Relaxed structures: CuCo2S4

The amount of P in CuCo2S4 was varied, by putting it in place of one S atom in cells of 28 and 14 atoms. In each cell the atoms and the lattice relaxed.

CuCo2S4 (Fd-3m), relaxed in PBE (Quantum ESPRESSO):
{"group": "Fd-3m", "origin": 2, "cell": {"a": 9.473}, "sites": [["Co", "16d", 0, 0, 0.5], ["Cu", "8a", 0.125, 0.125, 0.125], ["S", "32e", 0.0129, 0.0129, 0.7371]]}

CuCo2S4 (Fd-3m), relaxed in RPBE (GPAW):
{"group": "Fd-3m", "origin": 2, "cell": {"a": 9.593}, "sites": [["Co", "16d", 0, 0, 0.5], ["Cu", "8a", 0.125, 0.125, 0.125], ["S", "32e", 0.0134, 0.0134, 0.7366]]}

CuCo2S4 (Fd-3m), relaxed in MS2 (GPAW):
{"group": "Fd-3m", "origin": 2, "cell": {"a": 9.464}, "sites": [["Co", "16d", 0, 0, 0.5], ["Cu", "8a", 0.125, 0.125, 0.125], ["S", "32e", 0.0122, 0.0122, 0.7378]]}

P substituting for S in CuCo2S4 (Fd-3m), 6.25% P, relaxed in PBE (Quantum ESPRESSO):
28
Lattice="0.0008 4.7297 -4.7297 0 4.7372 4.7372 9.4702 0.0008 -0.0008" pbc="T T T"
S 1.055 3.68 -3.68
Co 8.258 3.558 -3.558
S 6.043 3.467 -3.467
S 3.437 6.035 -3.409
Cu 2.37 2.376 -2.376
Cu 7.098 7.094 -2.357
S 6.05 1.287 -1.287
S 8.157 3.423 -1.304
S 1.315 6.047 -1.31
S 3.437 8.147 -1.298
Co 8.296 1.18 -1.18
Co 5.924 3.515 -1.177
Co 3.56 5.897 -1.16
S 1.071 1.069 -1.069
S 3.688 3.652 -1.043
S 5.804 5.771 -1.033
Cu 4.715 0.001 -0.001
Cu 9.46 4.751 -0.014
S 8.409 1.071 1.061
P 5.794 3.685 1.052
S 3.688 5.78 1.085
Co 1.189 1.212 1.169
Co 3.57 3.533 1.204
Co 5.924 5.914 1.223
S 1.26 3.44 1.297
S 8.157 6.041 1.314
Co 1.189 3.568 3.525
S 8.409 3.676 3.667

P substituting for S in CuCo2S4 (Fd-3m), 12.5% P, relaxed in PBE (Quantum ESPRESSO):
14
Lattice="0 4.7355 4.7355 4.7276 0.0079 4.7276 4.7355 4.7355 0" pbc="T T T"
Co 1.2 1.212 1.2
Co 3.523 3.536 1.2
S 3.432 3.41 3.432
S 6.061 6.039 3.432
Co 1.2 3.536 3.523
Co 3.571 1.165 3.571
Cu 4.705 4.766 4.705
S 8.418 5.788 5.813
P 5.765 8.441 5.765
S 5.98 3.491 5.98
S 3.432 6.039 6.061
Cu 7.088 7.118 7.088
S 5.813 5.788 8.418
S 8.418 8.393 8.418

P substituting for S in CuCo2S4 (Fd-3m), 12.5% P, relaxed in RPBE (GPAW):
14
Lattice="0 4.8023 4.8023 4.783 0.0193 4.783 4.8023 4.8023 0" pbc="T T T"
Co 1.217 1.226 1.217
Co 3.576 3.586 1.217
S 3.472 3.458 3.472
S 6.147 6.133 3.472
Co 3.613 1.189 3.613
Co 1.217 3.586 3.576
Cu 4.766 4.839 4.766
P 5.831 8.576 5.831
S 8.533 5.874 5.879
S 6.061 3.544 6.061
S 3.472 6.133 6.147
Cu 7.177 7.23 7.177
S 5.879 5.874 8.533
S 8.533 8.528 8.533

P substituting for S in CuCo2S4 (Fd-3m), 12.5% P, relaxed in MS2 (GPAW):
14
Lattice="0 4.7514 4.7514 4.7084 0.043 4.7084 4.7514 4.7514 0" pbc="T T T"
Co 1.199 1.218 1.199
Co 3.533 3.552 1.199
S 3.434 3.445 3.434
S 6.058 6.069 3.434
Co 1.199 3.552 3.533
Co 3.555 1.197 3.555
Cu 4.701 4.802 4.701
S 8.409 5.846 5.8
P 5.78 8.474 5.78
S 5.976 3.527 5.976
S 3.434 6.069 6.058
Cu 7.098 7.157 7.098
S 5.8 5.846 8.409
S 8.409 8.455 8.409
